Relaxed structures: La3Au3Bi4

In La3Au3Bi4, one Au atom in 12 was replaced by Ni or Cd. All runs used one cell of 40 atoms, in which the atoms and the lattice relaxed.

La3Au3Bi4 (I-43d), relaxed in r2SCAN+D3(BJ):
{"group": "I-43d", "cell": {"a": 10.326}, "sites": [["Au", "12b", 0, 0.25, 0.875], ["Bi", "16c", 0.087, 0.087, 0.087], ["La", "12a", 0, 0.25, 0.375]]}

Ni substituting for Au in La3Au3Bi4 (I-43d), 1 in 12, relaxed in r2SCAN:
{"group": "P-4", "cell": {"a": 10.367, "c": 10.353}, "sites": [["Au", "1d", 0.5, 0.5, 0.5], ["Au", "2g", 0, 0.5, 0.7497], ["Au", "4h", 0.1238, 0.7509, 0.3729], ["Au", "4h", 0.2484, 0.3736, 0.1271], ["Bi", "4h", 0.0806, 0.1543, 0.1998], ["Bi", "4h", 0.0851, 0.3357, 0.5385], ["Bi", "4h", 0.1634, 0.5861, 0.9605], ["Bi", "4h", 0.3363, 0.5871, 0.2882], ["La", "1b", 0, 0, 0.5], ["La", "1c", 0.5, 0.5, 0], ["La", "2g", 0, 0.5, 0.2475], ["La", "4h", 0.1204, 0.2458, 0.8792], ["La", "4h", 0.2494, 0.6273, 0.6252], ["Ni", "1a", 0, 0, 0]]}

Ni substituting for Au in La3Au3Bi4 (I-43d), 1 in 12, relaxed in PBEsol:
{"group": "P-4", "cell": {"a": 10.232, "c": 10.222}, "sites": [["Au", "1d", 0.5, 0.5, 0.5], ["Au", "2g", 0, 0.5, 0.7501], ["Au", "4h", 0.1238, 0.751, 0.373], ["Au", "4h", 0.2487, 0.374, 0.1269], ["Bi", "4h", 0.0825, 0.1536, 0.202], ["Bi", "4h", 0.0872, 0.3378, 0.5368], ["Bi", "4h", 0.1616, 0.5882, 0.9627], ["Bi", "4h", 0.3385, 0.5896, 0.2863], ["La", "1b", 0, 0, 0.5], ["La", "1c", 0.5, 0.5, 0], ["La", "2g", 0, 0.5, 0.2482], ["La", "4h", 0.1205, 0.2454, 0.8794], ["La", "4h", 0.2493, 0.6274, 0.6254], ["Ni", "1a", 0, 0, 0]]}

Ni substituting for Au in La3Au3Bi4 (I-43d), 1 in 12, relaxed in HSE06:
{"group": "P-4", "cell": {"a": 10.327, "c": 10.325}, "sites": [["Au", "1d", 0.5, 0.5, 0.5], ["Au", "2g", 0, 0.5, 0.7503], ["Au", "4h", 0.124, 0.751, 0.3729], ["Au", "4h", 0.2486, 0.3735, 0.1265], ["Bi", "4h", 0.0807, 0.1552, 0.2006], ["Bi", "4h", 0.0851, 0.336, 0.5389], ["Bi", "4h", 0.1633, 0.5859, 0.9608], ["Bi", "4h", 0.3365, 0.5871, 0.2881], ["La", "1b", 0, 0, 0.5], ["La", "1c", 0.5, 0.5, 0], ["La", "2g", 0, 0.5, 0.2484], ["La", "4h", 0.1203, 0.2447, 0.8795], ["La", "4h", 0.2492, 0.6273, 0.6253], ["Ni", "1a", 0, 0, 0]]}

Cd substituting for Au in La3Au3Bi4 (I-43d), 1 in 12, relaxed in r2SCAN:
{"group": "P-4", "cell": {"a": 10.445, "c": 10.379}, "sites": [["Au", "1d", 0.5, 0.5, 0.5], ["Au", "2g", 0, 0.5, 0.749], ["Au", "4h", 0.1252, 0.7499, 0.3764], ["Au", "4h", 0.2514, 0.3759, 0.1246], ["Bi", "4h", 0.0864, 0.3373, 0.5381], ["Bi", "4h", 0.0875, 0.1653, 0.2114], ["Bi", "4h", 0.1628, 0.5869, 0.9613], ["Bi", "4h", 0.3366, 0.5853, 0.2898], ["Cd", "1a", 0, 0, 0], ["La", "1b", 0, 0, 0.5], ["La", "1c", 0.5, 0.5, 0], ["La", "2g", 0, 0.5, 0.2498], ["La", "4h", 0.132, 0.2579, 0.8711], ["La", "4h", 0.2504, 0.6253, 0.6248]]}

Cd substituting for Au in La3Au3Bi4 (I-43d), 1 in 12, relaxed in PBEsol:
{"group": "P-4", "cell": {"a": 10.304, "c": 10.248}, "sites": [["Au", "1d", 0.5, 0.5, 0.5], ["Au", "2g", 0, 0.5, 0.7492], ["Au", "4h", 0.1251, 0.7497, 0.376], ["Au", "4h", 0.2511, 0.376, 0.1244], ["Bi", "4h", 0.0886, 0.3393, 0.5361], ["Bi", "4h", 0.0899, 0.1634, 0.2138], ["Bi", "4h", 0.1609, 0.5895, 0.9632], ["Bi", "4h", 0.3387, 0.5875, 0.2877], ["Cd", "1a", 0, 0, 0], ["La", "1b", 0, 0, 0.5], ["La", "1c", 0.5, 0.5, 0], ["La", "2g", 0, 0.5, 0.2497], ["La", "4h", 0.1307, 0.2569, 0.8713], ["La", "4h", 0.2504, 0.6247, 0.6246]]}

Cd substituting for Au in La3Au3Bi4 (I-43d), 1 in 12, relaxed in r2SCAN+D3(BJ):
{"group": "P-4", "cell": {"a": 10.371, "c": 10.309}, "sites": [["Au", "1d", 0.5, 0.5, 0.5], ["Au", "2g", 0, 0.5, 0.7491], ["Au", "4h", 0.1249, 0.7498, 0.3761], ["Au", "4h", 0.2513, 0.3761, 0.1245], ["Bi", "4h", 0.0874, 0.3382, 0.5375], ["Bi", "4h", 0.0886, 0.1643, 0.2119], ["Bi", "4h", 0.162, 0.5881, 0.9619], ["Bi", "4h", 0.3375, 0.5863, 0.289], ["Cd", "1a", 0, 0, 0], ["La", "1b", 0, 0, 0.5], ["La", "1c", 0.5, 0.5, 0], ["La", "2g", 0, 0.5, 0.2497], ["La", "4h", 0.1312, 0.2572, 0.8712], ["La", "4h", 0.2503, 0.625, 0.6246]]}

Cd substituting for Au in La3Au3Bi4 (I-43d), 1 in 12, relaxed in HSE06:
{"group": "P-4", "cell": {"a": 10.384, "c": 10.371}, "sites": [["Au", "1d", 0.5, 0.5, 0.5], ["Au", "2g", 0, 0.5, 0.7487], ["Au", "4h", 0.1256, 0.7497, 0.3758], ["Au", "4h", 0.2514, 0.3754, 0.1247], ["Bi", "4h", 0.0872, 0.3372, 0.5361], ["Bi", "4h", 0.0887, 0.1654, 0.2133], ["Bi", "4h", 0.1632, 0.5878, 0.9628], ["Bi", "4h", 0.3368, 0.5858, 0.2877], ["Cd", "1a", 0, 0, 0], ["La", "1b", 0, 0, 0.5], ["La", "1c", 0.5, 0.5, 0], ["La", "2g", 0, 0.5, 0.2496], ["La", "4h", 0.1306, 0.2581, 0.8707], ["La", "4h", 0.2503, 0.6233, 0.6243]]}
